Relaxed structures: Ti2MoAl

Films of Ti2MoAl with (110) faces were cut to different thicknesses. Each has the bulk's composition, and bare surfaces. The in-plane lattice was held at the bulk's, and all atoms relaxed.

The (110) surface of Ti2MoAl (Fm-3m), 4.4 Å film, relaxed in PBEsol (GPAW):
8
Lattice="4.4476 0 0 0 6.2899 0 0 0 15.2226" pbc="T T F"
Al 2.224 0 6.544
Ti 0 1.641 6.459
Ti 0 4.649 6.459
Mo 2.224 3.145 6.82
Mo 0 0 8.402
Al 0 3.145 8.678
Ti 2.224 1.504 8.763
Ti 2.224 4.786 8.763

The (110) surface of Ti2MoAl (Fm-3m), 6.7 Å film, relaxed in PBEsol (GPAW):
12
Lattice="4.4476 0 0 0 6.2899 0 0 0 17.4453" pbc="T T F"
Ti 0 1.642 6.496
Ti 0 4.648 6.496
Al 2.224 0 6.559
Mo 2.224 3.145 6.641
Mo 0 0 8.723
Ti 2.224 1.617 8.723
Al 0 3.145 8.723
Ti 2.224 4.673 8.723
Mo 2.224 3.145 10.805
Al 2.224 0 10.886
Ti 0 1.642 10.949
Ti 0 4.648 10.949

The (110) surface of Ti2MoAl (Fm-3m), 8.9 Å film, relaxed in PBEsol (GPAW):
16
Lattice="4.4476 0 0 0 6.2899 0 0 0 19.6679" pbc="T T F"
Al 2.224 0 6.526
Ti 0 1.631 6.5
Ti 0 4.659 6.5
Mo 2.224 3.145 6.69
Mo 0 0 8.662
Ti 2.224 1.599 8.719
Ti 2.224 4.691 8.719
Al 0 3.145 8.758
Al 2.224 0 10.91
Ti 0 1.546 10.949
Ti 0 4.744 10.949
Mo 2.224 3.145 11.006
Mo 0 0 12.978
Al 0 3.145 13.142
Ti 2.224 1.514 13.168
Ti 2.224 4.776 13.168
